Relaxed structures: PtTl4

In PtTl4 at 2 GPa, every Pt atom was replaced by Ni or Ag. Each began in the structure of PtTl4, and the atoms and the lattice relaxed at 2 GPa within its symmetry.

PtTl4 (Im-3m), at 2 GPa, relaxed in PBEsol (VASP):
{"group": "Im-3m", "cell": {"a": 6.462}, "sites": [["Pt", "2a", 0, 0, 0], ["Tl", "8c", 0.25, 0.25, 0.25]]}

NiTl4 (Im-3m), at 2 GPa, relaxed in PBEsol (VASP):
{"group": "Im-3m", "cell": {"a": 6.238}, "sites": [["Ni", "2a", 0, 0, 0], ["Tl", "8c", 0.25, 0.25, 0.25]]}

AgTl4 (Im-3m), at 2 GPa, relaxed in PBEsol (VASP):
{"group": "Im-3m", "cell": {"a": 6.56}, "sites": [["Ag", "2a", 0, 0, 0], ["Tl", "8c", 0.25, 0.25, 0.25]]}

AgTl4 (Im-3m), at 2 GPa, relaxed in r2SCAN (VASP):
{"group": "Im-3m", "cell": {"a": 6.639}, "sites": [["Ag", "2a", 0, 0, 0], ["Tl", "8c", 0.25, 0.25, 0.25]]}
